Relaxed structures: HfO2

Shear strain was applied to HfO2 between [010] and [001]. The strain is the decrease of the right angle between them, in hundredths of a radian. Only the atoms relaxed in the strained cells.

HfO2 (P21/c), relaxed in HSE06 (VASP):
{"group": "P2_1/c", "cell": {"a": 5.097, "b": 5.147, "c": 5.267, "beta": 99.62}, "sites": [["Hf", "4e", 0.2242, 0.0417, 0.2925], ["O", "4e", 0.0505, 0.7427, 0.5214], ["O", "4e", 0.4314, 0.1691, 0.6532]]}

HfO2 (P21/c), +1.5% shear strain between [010] and [001], relaxed in HSE06 (VASP):
{"group": "P-1", "cell": {"a": 5.097, "b": 5.147, "c": 5.268, "alpha": 89.14, "beta": 80.38, "gamma": 89.86}, "sites": [["Hf", "2i", 0.2234, 0.9594, 0.7073], ["Hf", "2i", 0.2251, 0.543, 0.2079], ["O", "2i", 0.05, 0.2571, 0.4783], ["O", "2i", 0.0509, 0.2425, 0.9786], ["O", "2i", 0.4315, 0.8306, 0.3472], ["O", "2i", 0.4317, 0.6695, 0.8468]]}

HfO2 (P21/c), +1.5% shear strain between [010] and [001], relaxed in PBEsol (VASP):
{"group": "P-1", "cell": {"a": 5.078, "b": 5.157, "c": 5.246, "alpha": 89.14, "beta": 80.35, "gamma": 89.86}, "sites": [["Hf", "2i", 0.222, 0.9584, 0.7075], ["Hf", "2i", 0.2235, 0.544, 0.208], ["O", "2i", 0.0522, 0.2581, 0.4804], ["O", "2i", 0.0536, 0.2417, 0.9808], ["O", "2i", 0.4287, 0.8375, 0.3407], ["O", "2i", 0.4288, 0.6626, 0.8404]]}

HfO2 (P21/c), +1.5% shear strain between [010] and [001], relaxed in r2SCAN (VASP):
{"group": "P-1", "cell": {"a": 5.093, "b": 5.159, "c": 5.27, "alpha": 89.14, "beta": 80.51, "gamma": 89.86}, "sites": [["Hf", "2i", 0.2229, 0.9594, 0.7076], ["Hf", "2i", 0.2246, 0.543, 0.2081], ["O", "2i", 0.0516, 0.2576, 0.4786], ["O", "2i", 0.0527, 0.2421, 0.979], ["O", "2i", 0.4299, 0.8337, 0.344], ["O", "2i", 0.43, 0.6663, 0.8438]]}

HfO2 (P21/c), +3% shear strain between [010] and [001], relaxed in HSE06 (VASP):
{"group": "P-1", "cell": {"a": 5.097, "b": 5.147, "c": 5.269, "alpha": 88.28, "beta": 80.38, "gamma": 89.71}, "sites": [["Hf", "2i", 0.2226, 0.9605, 0.7071], ["Hf", "2i", 0.2261, 0.5443, 0.2083], ["O", "2i", 0.0493, 0.257, 0.4777], ["O", "2i", 0.0512, 0.2423, 0.9783], ["O", "2i", 0.4315, 0.8305, 0.3474], ["O", "2i", 0.4319, 0.6697, 0.8467]]}

HfO2 (P21/c), +3% shear strain between [010] and [001], relaxed in PBEsol (VASP):
{"group": "P-1", "cell": {"a": 5.078, "b": 5.157, "c": 5.246, "alpha": 88.28, "beta": 80.35, "gamma": 89.71}, "sites": [["Hf", "2i", 0.2213, 0.9596, 0.7074], ["Hf", "2i", 0.2244, 0.5453, 0.2083], ["O", "2i", 0.0513, 0.258, 0.4798], ["O", "2i", 0.0541, 0.2415, 0.9807], ["O", "2i", 0.4287, 0.8375, 0.3408], ["O", "2i", 0.429, 0.6627, 0.8402]]}

HfO2 (P21/c), +3% shear strain between [010] and [001], relaxed in r2SCAN (VASP):
{"group": "P-1", "cell": {"a": 5.093, "b": 5.159, "c": 5.27, "alpha": 88.28, "beta": 80.51, "gamma": 89.71}, "sites": [["Hf", "2i", 0.2222, 0.9606, 0.7075], ["Hf", "2i", 0.2256, 0.5443, 0.2085], ["O", "2i", 0.0508, 0.2575, 0.478], ["O", "2i", 0.053, 0.2419, 0.9788], ["O", "2i", 0.43, 0.8336, 0.3442], ["O", "2i", 0.4302, 0.6665, 0.8436]]}

HfO2 (P21/c), +4.5% shear strain between [010] and [001], relaxed in HSE06 (VASP):
{"group": "P-1", "cell": {"a": 5.097, "b": 5.148, "c": 5.269, "alpha": 87.42, "beta": 80.38, "gamma": 89.57}, "sites": [["Hf", "2i", 0.2218, 0.9615, 0.7071], ["Hf", "2i", 0.2273, 0.5458, 0.209], ["O", "2i", 0.0484, 0.2569, 0.4768], ["O", "2i", 0.0512, 0.2421, 0.9777], ["O", "2i", 0.4319, 0.8302, 0.3478], ["O", "2i", 0.4324, 0.6702, 0.8468]]}

HfO2 (P21/c), +4.5% shear strain between [010] and [001], relaxed in PBEsol (VASP):
{"group": "P-1", "cell": {"a": 5.078, "b": 5.158, "c": 5.247, "alpha": 87.42, "beta": 80.35, "gamma": 89.57}, "sites": [["Hf", "2i", 0.2205, 0.9607, 0.7073], ["Hf", "2i", 0.2255, 0.5468, 0.2089], ["O", "2i", 0.0502, 0.258, 0.479], ["O", "2i", 0.0543, 0.2413, 0.9803], ["O", "2i", 0.4289, 0.8374, 0.341], ["O", "2i", 0.4292, 0.6629, 0.8401]]}

HfO2 (P21/c), +4.5% shear strain between [010] and [001], relaxed in r2SCAN (VASP):
{"group": "P-1", "cell": {"a": 5.093, "b": 5.16, "c": 5.271, "alpha": 87.42, "beta": 80.51, "gamma": 89.57}, "sites": [["Hf", "2i", 0.2214, 0.9616, 0.7075], ["Hf", "2i", 0.2268, 0.5457, 0.2091], ["O", "2i", 0.0499, 0.2573, 0.4772], ["O", "2i", 0.0531, 0.2417, 0.9783], ["O", "2i", 0.4303, 0.8333, 0.3445], ["O", "2i", 0.4305, 0.6669, 0.8437]]}
